Relaxed structures: MnFe3Co

Films of MnFe3Co with (100) faces were cut to different thicknesses. Each has the bulk's composition, and bare surfaces. Indices refer to the conventional cell of the ordered crystal (Imm2). The in-plane lattice was held at the bulk's, and all atoms relaxed.

The (100) surface of MnFe3Co (Imm2), 3.6 Å film, spin-polarized, relaxed in PBEsol (doubtful):
15
Lattice="3.4849 0 0 0 12.0945 0 0 0 15.4125" pbc="T T F"
Mn 1.742 10.894 6.307
Fe 1.742 1.237 6.547
Fe 1.742 8.42 6.474
Fe 1.742 3.663 6.563
Co 1.742 6.068 6.571
Fe 0 2.43 7.706
Mn 0 4.848 7.706
Fe 0 7.232 7.706
Fe 0 9.666 7.706
Co 0 12.016 7.706
Fe 1.742 3.663 8.85
Co 1.742 6.068 8.841
Fe 1.742 1.237 8.865
Fe 1.742 8.42 8.939
Mn 1.742 10.894 9.105

The (100) surface of MnFe3Co (Imm2), 4.8 Å film, spin-polarized, relaxed in PBEsol (doubtful):
20
Lattice="3.4849 0 0 0 12.0945 0 0 0 16.6187" pbc="T T F"
Mn 1.742 10.89 6.094
Fe 1.742 1.315 6.257
Fe 1.742 8.363 6.494
Fe 1.742 3.639 6.742
Co 1.742 6.043 6.863
Co 0 0.032 7.341
Fe 0 9.651 7.479
Fe 0 2.455 7.672
Fe 0 7.195 7.89
Mn 0 4.842 8.063
Mn 1.742 10.889 8.556
Fe 1.742 1.147 8.729
Fe 1.742 8.502 8.947
Fe 1.742 3.603 9.14
Co 1.742 6.08 9.278
Co 0 12.09 9.756
Fe 0 9.687 9.877
Fe 0 2.316 10.124
Fe 0 7.362 10.362
Mn 0 4.843 10.525

The (100) surface of MnFe3Co (Imm2), 6.0 Å film, spin-polarized, relaxed in PBEsol (doubtful):
25
Lattice="3.4849 0 0 0 12.0945 0 0 0 17.8249" pbc="T T F"
Fe 1.742 8.413 6.401
Fe 1.742 1.249 6.494
Fe 1.742 3.672 6.519
Mn 1.742 10.873 6.455
Co 1.742 6.066 6.555
Fe 0 7.222 7.648
Co 0 0.002 7.676
Fe 0 2.437 7.676
Mn 0 4.832 7.731
Fe 0 9.642 7.688
Fe 1.742 1.165 8.912
Fe 1.742 3.68 8.912
Co 1.742 6.058 8.912
Fe 1.742 8.489 8.912
Mn 1.742 10.876 8.912
Co 0 0.002 10.149
Fe 0 2.437 10.149
Mn 0 4.832 10.094
Fe 0 9.642 10.137
Fe 0 7.222 10.177
Fe 1.742 1.249 11.331
Fe 1.742 3.672 11.306
Co 1.742 6.066 11.27
Fe 1.742 8.413 11.424
Mn 1.742 10.873 11.37
